Crystal record: CoNi2Cl5Br (Cm)

This crystal was built from Ni3Cl5Br (Cm; itself made from NiCl2 by substitution) by replacing 33.3% of the Ni by Co in an ordered pattern.

How was it computed?
The geometry is from rev-vdW-DF2 (VASP, 450 eV cutoff) under symmetry constraints. Single-point runs followed with the hybrid r2SCAN0 (VASP) and TASK (GPAW).

Computing times, on virtual CPUs of a shared server
Method | k-points | One run
rev-vdW-DF2 (VASP) | 7×4×7 | not given
TASK (GPAW) | 7×4×7 | 25 min on 8 CPUs
r2SCAN0 (VASP) | 4×2×4 | not given
One run is the wall time to compute the 9-atom cell from scratch, at fixed geometry with those k-points, plus any analysis of its bands, orbitals and charges, which differs between methods.

The formation energy's elemental references include the Br2 molecule. The spins were started parallel, and another order may lie lower.

Where are the atoms?
data_CoNi2Cl5Br
_symmetry_space_group_name_H-M 'Cm'
_symmetry_Int_Tables_number 8
_cell_length_a 15.326
_cell_length_b 3.479
_cell_length_c 7.065
_cell_angle_alpha 90
_cell_angle_beta 103.55
_cell_angle_gamma 90
loop_
_atom_site_label
_atom_site_fract_x
_atom_site_fract_y
_atom_site_fract_z
Cl1 0.8261 0 0.4271
Cl2 0.5051 0 0.2443
Cl3 0.1629 0 0.1046
Cl4 0.8372 0 0.8989
Cl5 0.1715 0 0.5722
Co1 0.9993 0 0.0067
Ni1 0.3313 0 0.6624
Ni2 0.6667 0 0.3372
Br1 0.5 0 0.7465

What does the calculation predict?
Band gap (eV): rev-vdW-DF2 gives 0.27, r2SCAN0 gives 4.88, TASK gives 1.33
Formation energy (eV/atom): rev-vdW-DF2 gives −0.699
Spin moment per atom (μB): rev-vdW-DF2 gives 0.78, r2SCAN0 gives 0.78, TASK gives 0.78
Volume per atom (Å³): rev-vdW-DF2 gives 20.34

The rev-vdW-DF2 gap is so narrow that the bands may be crossed or inverted. Local-orbital vdW-DF2 in the program SIESTA disagrees on the volume per atom, giving 23.15 Å³.

What is known of its stability?
Its rev-vdW-DF2 energy of mixing from Ni3Cl5Br and Co3Cl5Br in the Cm structure is +3 meV/atom.